Relaxed structures: AlN

In AlN, one N atom in 24 was replaced by C or O. All runs used one cell of 48 atoms, in which the atoms and the lattice relaxed.

C substituting for N in AlN (P63/mmc), 1 in 24, relaxed in PBEsol (VASP):
{"group": "R32", "cell": {"a": 11.44, "c": 12.509}, "sites": [["Al", "3a", 0, 0, 0], ["Al", "6c", 0, 0, 0.3315], ["Al", "9d", 0, 0.4997, 0], ["Al", "9e", 0, 0.168, 0.5], ["Al", "9e", 0, 0.6678, 0.5], ["Al", "18f", 0, 0.5002, 0.6666], ["Al", "18f", 0.0007, 0.1669, 0.8342], ["C", "3b", 0, 0, 0.5], ["N", "6c", 0, 0, 0.1657], ["N", "9d", 0, 0.1667, 0], ["N", "9d", 0, 0.6663, 0], ["N", "9e", 0, 0.5011, 0.5], ["N", "18f", 0.0001, 0.1678, 0.6693], ["N", "18f", 0.0012, 0.5, 0.8329]]}

O substituting for N in AlN (P63/mmc), 1 in 24, spin-polarized, relaxed in PBEsol (VASP):
{"group": "R32", "cell": {"a": 11.473, "c": 12.438}, "sites": [["Al", "3a", 0, 0, 0], ["Al", "6c", 0, 0, 0.3246], ["Al", "9d", 0, 0.5006, 0], ["Al", "9e", 0, 0.1691, 0.5], ["Al", "9e", 0, 0.667, 0.5], ["Al", "18f", 0.0005, 0.1676, 0.8354], ["Al", "18f", 0.0009, 0.5009, 0.3332], ["N", "6c", 0, 0, 0.1657], ["N", "9d", 0, 0.167, 0], ["N", "9d", 0, 0.6669, 0], ["N", "9e", 0, 0.4999, 0.5], ["N", "18f", 0.0001, 0.1648, 0.3358], ["N", "18f", 0.0011, 0.5003, 0.8338], ["O", "3b", 0, 0, 0.5]]}
